Crystal record: NbMoSi3C5 (R3m)

This crystal was derived from WMoSi3C5 (R3m; itself made from SiC by substitution) by replacing W by Nb.

We optimised the atoms and lattice with plane-wave PBEsol in VASP, keeping the symmetry. For comparison we relaxed it with the machine-learned potential SevenNet-l3i5 and r2SCAN (VASP).

Computing times, on virtual CPUs of a shared Intel Xeon server
Method | k-points | One run
PBEsol (VASP) | 11×11×11 | 3.8 min on 2 CPUs
r2SCAN (VASP) | 11×11×11 | 2.3 min on 8 CPUs
SCAN+rVV10 (VASP) | 11×11×11 | 5.9 min on 2 CPUs
SevenNet-l3i5 | n/a | under 1 s on 1 CPU
One run is the wall time to compute the 10-atom cell from scratch, at fixed geometry with those k-points, plus any analysis of its bands, orbitals and charges, which differs between methods.

The formation energy's elemental references include diamond-cubic C. The density of states is a broadened average over interpolated bands, and can be 20% or more from the value at the Fermi level itself.

data_NbMoSi3C5
_symmetry_space_group_name_H-M 'R3m'
_symmetry_Int_Tables_number 160
_cell_length_a 3.128
_cell_length_b 3.128
_cell_length_c 40.803
_cell_angle_alpha 90
_cell_angle_beta 90
_cell_angle_gamma 120
loop_
_atom_site_label
_atom_site_fract_x
_atom_site_fract_y
_atom_site_fract_z
C1 0 0 0.8636
C2 0 0 0.6065
C3 0 0 0.3955
C4 0 0 0.1359
C5 0 0 0.0007
Si1 0 0 0.6527
Si2 0 0 0.1835
Si3 0 0 0.048
Mo1 0 0 0.447
Nb1 0 0 0.9166

Property | PBEsol | SevenNet-l3i5 | r2SCAN
Formation energy (eV/atom) | 0.131 | 0.074 | 0.045
Volume per atom (Å³) | 11.53 | 11.66 | 11.64
Bulk modulus (GPa) | n/a | 200 | n/a
Density of states at E_F (states/eV per atom) | 0.41 | n/a | 0.38

It has no band gap in PBEsol, and the states at the Fermi level are mainly Nb d and Mo d.

At 0 K, SevenNet-l3i5 finds no imaginary vibration in a supercell of 40 atoms. In PBEsol it is unstable against its elements.